Relaxed structures: C24H22N2O4

Hydrostatic pressure was applied to C24H22N2O4. The atoms and the lattice relaxed at each pressure.

C24H22N2O4 (P-1), relaxed in r2SCAN+D3(BJ) (our DFT code) (doubtful: two programs disagree under rVV10):
{"group": "P-1", "cell": {"a": 4.99, "b": 6.09, "c": 16.141, "alpha": 93.44, "beta": 95.14, "gamma": 106.09}, "sites": [["C", "2i", 0.1607, 0.1165, 0.153], ["C", "2i", 0.2162, 0.273, 0.528], ["C", "2i", 0.25, 0.2888, 0.376], ["C", "2i", 0.269, 0.1872, 0.6042], ["C", "2i", 0.3049, 0.3023, 0.2256], ["C", "2i", 0.3147, 0.2019, 0.4568], ["C", "2i", 0.3562, 0.1575, 0.084], ["C", "2i", 0.4229, 0.0307, 0.6099], ["C", "2i", 0.4273, 0.5458, 0.8051], ["C", "2i", 0.4727, 0.0432, 0.4613], ["C", "2i", 0.476, 0.9398, 0.6905], ["C", "2i", 0.4824, 0.5878, 0.9001], ["H", "2i", 0.0415, 0.8582, 0.8681], ["H", "2i", 0.0948, 0.3946, 0.5254], ["H", "2i", 0.117, 0.9434, 0.1727], ["H", "2i", 0.1662, 0.4059, 0.239], ["H", "2i", 0.1878, 0.243, 0.6591], ["H", "2i", 0.2421, 0.1138, 0.0215], ["H", "2i", 0.247, 0.6013, 0.7823], ["H", "2i", 0.2893, 0.5416, 0.9301], ["H", "2i", 0.3872, 0.5173, 0.0761], ["H", "2i", 0.3896, 0.366, 0.7835], ["H", "2i", 0.4989, 0.947, 0.9094], ["N", "2i", 0.3596, 0.2123, 0.3067], ["O", "2i", 0.1065, 0.4217, 0.37], ["O", "2i", 0.3825, 0.9954, 0.7531]]}

C24H22N2O4 (P-1), relaxed in rVV10 (our DFT code) (doubtful: two programs disagree under rVV10):
{"group": "P-1", "cell": {"a": 4.979, "b": 6.091, "c": 16.21, "alpha": 93.63, "beta": 95.11, "gamma": 106.35}, "sites": [["C", "2i", 0.1571, 0.1137, 0.1518], ["C", "2i", 0.2158, 0.2754, 0.5284], ["C", "2i", 0.2484, 0.29, 0.376], ["C", "2i", 0.269, 0.1896, 0.6047], ["C", "2i", 0.3017, 0.302, 0.2248], ["C", "2i", 0.3137, 0.203, 0.4568], ["C", "2i", 0.3543, 0.1562, 0.0825], ["C", "2i", 0.4235, 0.032, 0.6103], ["C", "2i", 0.4281, 0.5429, 0.8058], ["C", "2i", 0.4723, 0.0432, 0.4612], ["C", "2i", 0.4766, 0.9412, 0.6909], ["C", "2i", 0.4811, 0.587, 0.9011], ["H", "2i", 0.0482, 0.8636, 0.8693], ["H", "2i", 0.0941, 0.398, 0.5263], ["H", "2i", 0.1148, 0.9394, 0.1715], ["H", "2i", 0.1605, 0.405, 0.2382], ["H", "2i", 0.1879, 0.2466, 0.6597], ["H", "2i", 0.2384, 0.1124, 0.02], ["H", "2i", 0.2445, 0.5955, 0.7823], ["H", "2i", 0.2848, 0.5412, 0.9306], ["H", "2i", 0.3893, 0.519, 0.0743], ["H", "2i", 0.3924, 0.3617, 0.7845], ["H", "2i", 0.4999, 0.9492, 0.9114], ["N", "2i", 0.3573, 0.2119, 0.3062], ["O", "2i", 0.1044, 0.4251, 0.3702], ["O", "2i", 0.3816, 0.9973, 0.7539]]}

C24H22N2O4 (P-1), relaxed in HSE06+D3(BJ) (our DFT code):
{"group": "P-1", "cell": {"a": 5.032, "b": 6.128, "c": 16.163, "alpha": 93.28, "beta": 94.8, "gamma": 105.14}, "sites": [["C", "2i", 0.1658, 0.1199, 0.1549], ["C", "2i", 0.2156, 0.271, 0.5275], ["C", "2i", 0.2525, 0.2877, 0.3761], ["C", "2i", 0.2689, 0.1861, 0.6037], ["C", "2i", 0.3072, 0.301, 0.2269], ["C", "2i", 0.3147, 0.2004, 0.4568], ["C", "2i", 0.3566, 0.1599, 0.0855], ["C", "2i", 0.4231, 0.0313, 0.6095], ["C", "2i", 0.4311, 0.5509, 0.8046], ["C", "2i", 0.4727, 0.0427, 0.4615], ["C", "2i", 0.478, 0.9419, 0.69], ["C", "2i", 0.4858, 0.5902, 0.899], ["H", "2i", 0.0348, 0.8539, 0.8653], ["H", "2i", 0.0938, 0.3919, 0.5249], ["H", "2i", 0.1252, 0.9483, 0.1744], ["H", "2i", 0.1696, 0.4052, 0.2405], ["H", "2i", 0.1883, 0.2422, 0.6586], ["H", "2i", 0.2435, 0.1183, 0.0235], ["H", "2i", 0.2522, 0.608, 0.7827], ["H", "2i", 0.2959, 0.5463, 0.9295], ["H", "2i", 0.3853, 0.5161, 0.0777], ["H", "2i", 0.3941, 0.3731, 0.7828], ["H", "2i", 0.4995, 0.9453, 0.9087], ["N", "2i", 0.3612, 0.2111, 0.3073], ["O", "2i", 0.1117, 0.4209, 0.3704], ["O", "2i", 0.3878, 0.0003, 0.7523]]}

C24H22N2O4 (P-1), relaxed in PBEsol+D3 (SIESTA):
{"group": "P-1", "cell": {"a": 4.878, "b": 5.968, "c": 16.145, "alpha": 94.27, "beta": 95.15, "gamma": 108.25}, "sites": [["C", "2i", 0.1497, 0.1088, 0.1512], ["C", "2i", 0.2085, 0.2794, 0.5296], ["C", "2i", 0.2454, 0.2939, 0.3756], ["C", "2i", 0.2616, 0.1909, 0.6066], ["C", "2i", 0.3034, 0.3057, 0.2249], ["C", "2i", 0.3099, 0.206, 0.4569], ["C", "2i", 0.3555, 0.1489, 0.0828], ["C", "2i", 0.4156, 0.533, 0.8054], ["C", "2i", 0.4203, 0.0309, 0.6115], ["C", "2i", 0.4698, 0.5847, 0.9012], ["C", "2i", 0.4721, 0.0442, 0.4611], ["C", "2i", 0.474, 0.9378, 0.6922], ["H", "2i", 0.0631, 0.8673, 0.8714], ["H", "2i", 0.0822, 0.4062, 0.5286], ["H", "2i", 0.0946, 0.9258, 0.1717], ["H", "2i", 0.1581, 0.4127, 0.2396], ["H", "2i", 0.1769, 0.2486, 0.6636], ["H", "2i", 0.2251, 0.5852, 0.78], ["H", "2i", 0.2362, 0.0955, 0.0178], ["H", "2i", 0.2622, 0.5348, 0.9311], ["H", "2i", 0.3743, 0.3406, 0.784], ["H", "2i", 0.3967, 0.5233, 0.0726], ["H", "2i", 0.4943, 0.9593, 0.9085], ["N", "2i", 0.3583, 0.2163, 0.3057], ["O", "2i", 0.0979, 0.4296, 0.3697], ["O", "2i", 0.3785, 0.9941, 0.7563]]}

C24H22N2O4 (P-1), at 1.5 GPa, relaxed in r2SCAN+D3(BJ) (our DFT code) (doubtful: two programs disagree under rVV10):
{"group": "P-1", "cell": {"a": 4.825, "b": 5.878, "c": 15.788, "alpha": 93.81, "beta": 94.84, "gamma": 109.28}, "sites": [["C", "2i", 0.1571, 0.1263, 0.1446], ["C", "2i", 0.2155, 0.2802, 0.527], ["C", "2i", 0.2467, 0.2852, 0.3714], ["C", "2i", 0.274, 0.2017, 0.6058], ["C", "2i", 0.3108, 0.201, 0.4544], ["C", "2i", 0.3367, 0.3134, 0.2202], ["C", "2i", 0.3606, 0.1587, 0.0737], ["C", "2i", 0.3623, 0.5509, 0.8096], ["C", "2i", 0.426, 0.5813, 0.9064], ["C", "2i", 0.4306, 0.0439, 0.6127], ["C", "2i", 0.4704, 0.04, 0.46], ["C", "2i", 0.4895, 0.9603, 0.6959], ["H", "2i", 0.0414, 0.8334, 0.8758], ["H", "2i", 0.0842, 0.9424, 0.1629], ["H", "2i", 0.0933, 0.4037, 0.5239], ["H", "2i", 0.1953, 0.2651, 0.6616], ["H", "2i", 0.2025, 0.6349, 0.7891], ["H", "2i", 0.2251, 0.4418, 0.2345], ["H", "2i", 0.2256, 0.5444, 0.9383], ["H", "2i", 0.2396, 0.1256, 0.0101], ["H", "2i", 0.282, 0.3616, 0.7843], ["H", "2i", 0.4659, 0.5463, 0.0738], ["H", "2i", 0.4823, 0.0324, 0.0779], ["N", "2i", 0.3656, 0.2098, 0.3019], ["O", "2i", 0.0982, 0.4175, 0.3642], ["O", "2i", 0.4146, 0.0342, 0.761]]}

C24H22N2O4 (P-1), at 1.5 GPa, relaxed in rVV10 (our DFT code) (doubtful: two programs disagree under rVV10):
{"group": "P-1", "cell": {"a": 4.84, "b": 5.894, "c": 15.855, "alpha": 93.8, "beta": 94.56, "gamma": 109.52}, "sites": [["C", "2i", 0.1554, 0.1278, 0.1439], ["C", "2i", 0.2153, 0.281, 0.5277], ["C", "2i", 0.2453, 0.2862, 0.3717], ["C", "2i", 0.2747, 0.2023, 0.6065], ["C", "2i", 0.31, 0.2015, 0.4546], ["C", "2i", 0.3358, 0.3154, 0.2196], ["C", "2i", 0.3608, 0.5476, 0.8102], ["C", "2i", 0.3612, 0.1586, 0.073], ["C", "2i", 0.4209, 0.5808, 0.9073], ["C", "2i", 0.432, 0.0445, 0.6132], ["C", "2i", 0.4698, 0.04, 0.46], ["C", "2i", 0.4924, 0.9617, 0.6964], ["H", "2i", 0.0421, 0.8303, 0.8768], ["H", "2i", 0.0788, 0.943, 0.1623], ["H", "2i", 0.0928, 0.4049, 0.5252], ["H", "2i", 0.1962, 0.2661, 0.6627], ["H", "2i", 0.199, 0.629, 0.7885], ["H", "2i", 0.2182, 0.5464, 0.9388], ["H", "2i", 0.2244, 0.4445, 0.2342], ["H", "2i", 0.2407, 0.1261, 0.0092], ["H", "2i", 0.2823, 0.3566, 0.7856], ["H", "2i", 0.4746, 0.5486, 0.0718], ["H", "2i", 0.4802, 0.03, 0.0771], ["N", "2i", 0.3635, 0.2101, 0.3015], ["O", "2i", 0.0965, 0.4199, 0.3648], ["O", "2i", 0.4191, 0.0372, 0.7623]]}

C24H22N2O4 (P-1), at 1.5 GPa, relaxed in HSE06+D3(BJ) (our DFT code):
{"group": "P-1", "cell": {"a": 4.835, "b": 5.909, "c": 15.785, "alpha": 93.56, "beta": 94.47, "gamma": 108.64}, "sites": [["C", "2i", 0.1595, 0.1258, 0.1458], ["C", "2i", 0.2156, 0.279, 0.5269], ["C", "2i", 0.2477, 0.2844, 0.3715], ["C", "2i", 0.2742, 0.2005, 0.6057], ["C", "2i", 0.3111, 0.2003, 0.4546], ["C", "2i", 0.3328, 0.3095, 0.2207], ["C", "2i", 0.3616, 0.1602, 0.0748], ["C", "2i", 0.3711, 0.5531, 0.8095], ["C", "2i", 0.4304, 0.0437, 0.6125], ["C", "2i", 0.4311, 0.5833, 0.9059], ["C", "2i", 0.4703, 0.0398, 0.4602], ["C", "2i", 0.4899, 0.96, 0.6956], ["H", "2i", 0.0398, 0.8354, 0.8742], ["H", "2i", 0.0906, 0.9434, 0.164], ["H", "2i", 0.0931, 0.4023, 0.5239], ["H", "2i", 0.1959, 0.264, 0.6616], ["H", "2i", 0.2078, 0.6335, 0.7888], ["H", "2i", 0.2169, 0.4346, 0.235], ["H", "2i", 0.2307, 0.5468, 0.9376], ["H", "2i", 0.2419, 0.1279, 0.0115], ["H", "2i", 0.2969, 0.3659, 0.7847], ["H", "2i", 0.4601, 0.5431, 0.0736], ["H", "2i", 0.4855, 0.0357, 0.0785], ["N", "2i", 0.3639, 0.2075, 0.3021], ["O", "2i", 0.1019, 0.4172, 0.3647], ["O", "2i", 0.4135, 0.0327, 0.7601]]}

C24H22N2O4 (P-1), at 1.5 GPa, relaxed in PBEsol+D3 (SIESTA):
{"group": "P-1", "cell": {"a": 4.748, "b": 5.815, "c": 15.777, "alpha": 94.16, "beta": 94.36, "gamma": 110.86}, "sites": [["C", "2i", 0.1499, 0.1284, 0.1435], ["C", "2i", 0.2084, 0.2848, 0.5294], ["C", "2i", 0.2413, 0.29, 0.3716], ["C", "2i", 0.2687, 0.2038, 0.609], ["C", "2i", 0.3054, 0.204, 0.455], ["C", "2i", 0.3364, 0.3213, 0.2199], ["C", "2i", 0.3514, 0.5351, 0.81], ["C", "2i", 0.3634, 0.1579, 0.0732], ["C", "2i", 0.4118, 0.5737, 0.9077], ["C", "2i", 0.4301, 0.0435, 0.6148], ["C", "2i", 0.4692, 0.0409, 0.4598], ["C", "2i", 0.4904, 0.9574, 0.6981], ["H", "2i", 0.055, 0.8286, 0.8781], ["H", "2i", 0.0629, 0.9357, 0.1627], ["H", "2i", 0.0818, 0.4133, 0.5283], ["H", "2i", 0.182, 0.6156, 0.7865], ["H", "2i", 0.1877, 0.2688, 0.6673], ["H", "2i", 0.1981, 0.5349, 0.9398], ["H", "2i", 0.2215, 0.4545, 0.2361], ["H", "2i", 0.2396, 0.117, 0.007], ["H", "2i", 0.2713, 0.3341, 0.7855], ["H", "2i", 0.4795, 0.558, 0.0702], ["H", "2i", 0.4871, 0.0264, 0.0797], ["N", "2i", 0.3636, 0.2153, 0.301], ["O", "2i", 0.0896, 0.4247, 0.3647], ["O", "2i", 0.4153, 0.0314, 0.7652]]}
